Relaxed structures: SnSi5C6

In SnSi5C6, every Sn atom was replaced by Ti, Ge or Ta. Each began in the structure of SnSi5C6, and the atoms and the lattice relaxed within its symmetry.

TiSi5C6 (P31m), relaxed in PBE (VASP):
{"group": "P31m", "cell": {"a": 5.464, "c": 5.072}, "sites": [["C", "1a", 0, 0, 0.8973], ["C", "2b", "1/3", "2/3", 0.8752], ["C", "3c", 0, 0.6417, 0.3725], ["Si", "2b", "1/3", "2/3", 0.4999], ["Si", "3c", 0, 0.6608, 0], ["Ti", "1a", 0, 0, 0.4847]]}
